Computed properties of Y2NF2I (P-6m2)

Y2NF2I was built from Y2NF2Cl (P-6m2; itself made from YSF by substitution) by replacing Cl by I.

How was it computed?
Quantum ESPRESSO relaxed the cell in LDA, with GBRV 1.5 ultrasoft LDA pseudopotentials, cutoffs of 45 Ry for the orbitals and 360 Ry for the density, and Gaussian smearing of 0.02 eV. That geometry also served for the hybrid HSE06@PBE (GPAW). A copy was also relaxed with the machine-learned potential PET-MAD-S 1.6+D3(BJ).

Computing times, on virtual CPUs of a shared server
Method | k-points | One run
LDA (Quantum ESPRESSO) | 7×7×2 | not given
GLLB-SC (GPAW) | 7×7×2 | 7.7 min on 2 CPUs
HSE06@PBE (GPAW) | 4×4×1 | 2.1 min on 4 CPUs
PET-MAD-S 1.6+D3(BJ) | n/a | under 1 s on 1 CPU
One run is the wall time to compute the 12-atom cell from scratch, at fixed geometry with those k-points, plus any analysis of its bands, orbitals and charges, which differs between methods.

A machine-learned potential finds that this structure, once disturbed, distorts and gains at least 23 meV per atom. Spin-orbit coupling is left out of the properties listed below, though the crystal holds I. The formation energy's elemental references include the I2 molecule.

Where are the atoms?
The crystal is hexagonal (P-6m2). Its primitive cell in extended XYZ format, in Å:
12
Lattice="3.9097 0 0 -1.9548 3.3859 0 0 0 16.2408" pbc="T T T"
N 1.955 1.129 5.824
N 1.955 1.129 10.417
F 0 2.257 8.12
F 0 0 8.12
F 0 0 0
F 1.955 1.129 0
I 0 2.257 2.983
I 0 2.257 13.258
Y 1.955 1.129 8.12
Y 0 2.257 0
Y 0 0 5.327
Y 0 0 10.914

What does the calculation predict?
Band gap (eV): LDA gives 2.38, HSE06@PBE gives 3.93
Formation energy (eV/atom): LDA gives −2.910, PET-MAD-S 1.6+D3(BJ) gives −2.979
Volume per atom (Å³): LDA gives 17.92, PET-MAD-S 1.6+D3(BJ) gives 18.76
Bulk modulus (GPa): PET-MAD-S 1.6+D3(BJ) gives 88

In LDA the gap is indirect; the valence edge is mainly N p; the conduction edge is mainly Y d.

What is known of its stability?
At 0 K, PET-MAD-S 1.6+D3(BJ) finds it unstable, with imaginary vibration at the zone centre (down to 203i cm⁻¹).